Relaxed structures: TaMn2Ga

In TaMn2Ga, one Ta atom in 8 was replaced by Sc, Ti or V. All runs used one cell of 32 atoms, in which the atoms and the lattice relaxed.

TaMn2Ga (P4/mmm), spin-polarized, relaxed in r2SCAN:
{"group": "P4/mmm", "cell": {"a": 4.053, "c": 3.341}, "sites": [["Ga", "1c", 0.5, 0.5, 0], ["Mn", "2e", 0, 0.5, 0.5], ["Ta", "1a", 0, 0, 0]]}

Sc substituting for Ta in TaMn2Ga (P4/mmm), 1 in 8, spin-polarized, relaxed in r2SCAN:
{"group": "I4/mmm", "cell": {"a": 8.114, "c": 13.559}, "sites": [["Ga", "8f", 0.25, 0.25, 0.25], ["Ga", "8h", 0.2494, 0.2494, 0], ["Mn", "16n", 0, 0.2491, 0.3749], ["Mn", "16n", 0, 0.2538, 0.1274], ["Sc", "2a", 0, 0, 0], ["Ta", "2b", 0, 0, 0.5], ["Ta", "4c", 0, 0.5, 0], ["Ta", "4d", 0, 0.5, 0.25], ["Ta", "4e", 0, 0, 0.2491]]}

Sc substituting for Ta in TaMn2Ga (P4/mmm), 1 in 8, spin-polarized, relaxed in PBEsol:
{"group": "I4/mmm", "cell": {"a": 8.138, "c": 12.672}, "sites": [["Ga", "8f", 0.25, 0.25, 0.25], ["Ga", "8h", 0.249, 0.249, 0], ["Mn", "16n", 0, 0.2493, 0.3752], ["Mn", "16n", 0, 0.2533, 0.1271], ["Sc", "2a", 0, 0, 0], ["Ta", "2b", 0, 0, 0.5], ["Ta", "4c", 0, 0.5, 0], ["Ta", "4d", 0, 0.5, 0.25], ["Ta", "4e", 0, 0, 0.2492]]}

Ti substituting for Ta in TaMn2Ga (P4/mmm), 1 in 8, spin-polarized, relaxed in r2SCAN (doubtful):
{"group": "I4/mmm", "cell": {"a": 8.108, "c": 13.372}, "sites": [["Ga", "8f", 0.25, 0.25, 0.25], ["Ga", "8h", 0.2486, 0.2486, 0], ["Mn", "16n", 0, 0.2496, 0.1251], ["Mn", "16n", 0, 0.25, 0.3754], ["Ta", "2b", 0, 0, 0.5], ["Ta", "4c", 0, 0.5, 0], ["Ta", "4d", 0, 0.5, 0.25], ["Ta", "4e", 0, 0, 0.2504], ["Ti", "2a", 0, 0, 0]]}

Ti substituting for Ta in TaMn2Ga (P4/mmm), 1 in 8, spin-polarized, relaxed in PBEsol:
{"group": "I4/mmm", "cell": {"a": 8.127, "c": 12.576}, "sites": [["Ga", "8f", 0.25, 0.25, 0.25], ["Ga", "8h", 0.2486, 0.2486, 0], ["Mn", "16n", 0, 0.249, 0.1246], ["Mn", "16n", 0, 0.2498, 0.3752], ["Ta", "2b", 0, 0, 0.5], ["Ta", "4c", 0, 0.5, 0], ["Ta", "4d", 0, 0.5, 0.25], ["Ta", "4e", 0, 0, 0.2491], ["Ti", "2a", 0, 0, 0]]}

V substituting for Ta in TaMn2Ga (P4/mmm), 1 in 8, spin-polarized, relaxed in r2SCAN (doubtful):
{"group": "I4/mmm", "cell": {"a": 8.093, "c": 13.374}, "sites": [["Ga", "8f", 0.25, 0.25, 0.25], ["Ga", "8h", 0.2487, 0.2487, 0], ["Mn", "16n", 0, 0.2473, 0.1239], ["Mn", "16n", 0, 0.2506, 0.3756], ["Ta", "2b", 0, 0, 0.5], ["Ta", "4c", 0, 0.5, 0], ["Ta", "4d", 0, 0.5, 0.25], ["Ta", "4e", 0, 0, 0.2517], ["V", "2a", 0, 0, 0]]}

V substituting for Ta in TaMn2Ga (P4/mmm), 1 in 8, spin-polarized, relaxed in PBEsol (doubtful):
{"group": "I4/mmm", "cell": {"a": 8.121, "c": 12.506}, "sites": [["Ga", "8f", 0.25, 0.25, 0.25], ["Ga", "8h", 0.2493, 0.2493, 0], ["Mn", "16n", 0, 0.2455, 0.1226], ["Mn", "16n", 0, 0.2501, 0.375], ["Ta", "2b", 0, 0, 0.5], ["Ta", "4c", 0, 0.5, 0], ["Ta", "4d", 0, 0.5, 0.25], ["Ta", "4e", 0, 0, 0.2494], ["V", "2a", 0, 0, 0]]}
